Trigonal Cs2Cd2I3Br3 from first principles

Cs2Cd2I3Br3 was derived from CsCdCl3 (Pm-3m) by making a 1 + 1 superlattice of Cl and Br (111) planes, then replacing Cl by I.

PBEsol: plane-wave DFT (VASP), gave the structure
SevenNet-0: machine-learned potential, relaxed for itself
LDA: plane-wave DFT (GPAW), relaxed for itself

Computing times, on virtual CPUs of a shared Intel Xeon server
Method | k-points | One run
PBEsol (VASP) | 5×5×5 | not given
LDA (GPAW) | 5×5×5 | 5.1 min on 2 CPUs
SevenNet-0 | n/a | under 1 s on 1 CPU
One run is the wall time to compute the 10-atom cell from scratch, at fixed geometry with those k-points, plus any analysis of its bands, orbitals and charges, which differs between methods.

A machine-learned potential finds that this structure, once disturbed, distorts and gains at least 40 meV per atom. The formation energy's elemental references include the Br2 molecule and the I2 molecule.

Property | Method and value
Formation energy (eV/atom) | PBEsol gives −1.233, SevenNet-0 gives −1.216, LDA gives −1.376
Volume per atom (Å³) | PBEsol gives 37.02, SevenNet-0 gives 39.58, LDA gives 35.05
Bulk modulus (GPa) | PBEsol gives 26, SevenNet-0 gives 23
Shear modulus (GPa) | PBEsol gives 12, SevenNet-0 gives 10
Debye temperature from elasticity (K) | PBEsol gives 153, SevenNet-0 gives 143
Highest TO phonon at Γ (cm⁻¹) | PBEsol gives 155, SevenNet-0 gives 147

It has no band gap in PBEsol.

At 0 K, PBEsol finds it unstable, with imaginary vibration at the zone centre (down to 27i cm⁻¹).

{"space_group": "R-3m (No. 166, hexagonal axes)", "abc_angstrom": [8.07, 8.07, 19.693], "angles": [90, 90, 120], "sites": [["Br", "9e", 0, 0.5, 0], ["I", "9d", 0, 0.5, 0.5], ["Cd", "6c", 0, 0, 0.2575], ["Cs", "3a", 0, 0, 0], ["Cs", "3b", 0, 0, 0.5]]}

Cd has 3 Br at 2.77 and 3 I at 2.94 Å.